Relaxed structures: Ni3Cu2Ge

In Ni3Cu2Ge, every Ni atom was replaced by Co, Pd or Pt. Each began in the structure of Ni3Cu2Ge, and the atoms and the lattice relaxed within its symmetry.

Ni3Cu2Ge (Cmmm), relaxed in vdW-DF3-opt2 (Quantum ESPRESSO):
{"group": "Cmmm", "cell": {"a": 3.7, "b": 10.893, "c": 3.361}, "sites": [["Cu", "4j", 0, 0.1714, 0.5], ["Ge", "2c", 0, 0.5, 0.5], ["Ni", "2a", 0, 0, 0], ["Ni", "4i", 0, 0.337, 0]]}

Ni3Cu2Ge (Cmmm), relaxed in r2SCAN (our DFT code):
{"group": "Cmmm", "cell": {"a": 3.696, "b": 10.879, "c": 3.343}, "sites": [["Cu", "4j", 0, 0.1712, 0.5], ["Ge", "2c", 0, 0.5, 0.5], ["Ni", "2a", 0, 0, 0], ["Ni", "4i", 0, 0.3372, 0]]}

Ni3Cu2Ge (Cmmm), relaxed in HSEsol (our DFT code):
{"group": "Cmmm", "cell": {"a": 3.737, "b": 10.917, "c": 3.229}, "sites": [["Cu", "4j", 0, 0.1729, 0.5], ["Ge", "2c", 0, 0.5, 0.5], ["Ni", "2a", 0, 0, 0], ["Ni", "4i", 0, 0.3409, 0]]}

Ni3Cu2Ge (Cmmm), relaxed in HSE06 (our DFT code):
{"group": "Cmmm", "cell": {"a": 3.792, "b": 11.069, "c": 3.251}, "sites": [["Cu", "4j", 0, 0.1733, 0.5], ["Ge", "2c", 0, 0.5, 0.5], ["Ni", "2a", 0, 0, 0], ["Ni", "4i", 0, 0.342, 0]]}

Pt3Cu2Ge (Cmmm), relaxed in vdW-DF3-opt2 (Quantum ESPRESSO):
{"group": "Cmmm", "cell": {"a": 4.002, "b": 11.831, "c": 3.538}, "sites": [["Cu", "4j", 0, 0.1742, 0.5], ["Ge", "2c", 0, 0.5, 0.5], ["Pt", "2a", 0, 0, 0], ["Pt", "4i", 0, 0.3359, 0]]}

Pt3Cu2Ge (Cmmm), relaxed in r2SCAN (our DFT code):
{"group": "Cmmm", "cell": {"a": 4.003, "b": 11.801, "c": 3.533}, "sites": [["Cu", "4j", 0, 0.1744, 0.5], ["Ge", "2c", 0, 0.5, 0.5], ["Pt", "2a", 0, 0, 0], ["Pt", "4i", 0, 0.3364, 0]]}

Pt3Cu2Ge (Cmmm), relaxed in HSEsol (our DFT code):
{"group": "Cmmm", "cell": {"a": 4.0, "b": 11.706, "c": 3.473}, "sites": [["Cu", "4j", 0, 0.1742, 0.5], ["Ge", "2c", 0, 0.5, 0.5], ["Pt", "2a", 0, 0, 0], ["Pt", "4i", 0, 0.3376, 0]]}

Pt3Cu2Ge (Cmmm), relaxed in HSE06 (our DFT code):
{"group": "Cmmm", "cell": {"a": 4.041, "b": 11.813, "c": 3.502}, "sites": [["Cu", "4j", 0, 0.1745, 0.5], ["Ge", "2c", 0, 0.5, 0.5], ["Pt", "2a", 0, 0, 0], ["Pt", "4i", 0, 0.3382, 0]]}

Pt3Cu2Ge (Cmmm), held on the lattice of Ni3Cu2Ge, relaxed in PBEsol (our DFT code):
{"group": "Cmmm", "cell": {"a": 3.675, "b": 10.829, "c": 3.35}, "sites": [["Cu", "4j", 0, 0.1703, 0.5], ["Ge", "2c", 0, 0.5, 0.5], ["Pt", "2a", 0, 0, 0], ["Pt", "4i", 0, 0.3338, 0]]}

Pt3Cu2Ge (Cmmm), held on the lattice of Ni3Cu2Ge, relaxed in r2SCAN (our DFT code):
{"group": "Cmmm", "cell": {"a": 3.696, "b": 10.879, "c": 3.343}, "sites": [["Cu", "4j", 0, 0.1705, 0.5], ["Ge", "2c", 0, 0.5, 0.5], ["Pt", "2a", 0, 0, 0], ["Pt", "4i", 0, 0.334, 0]]}
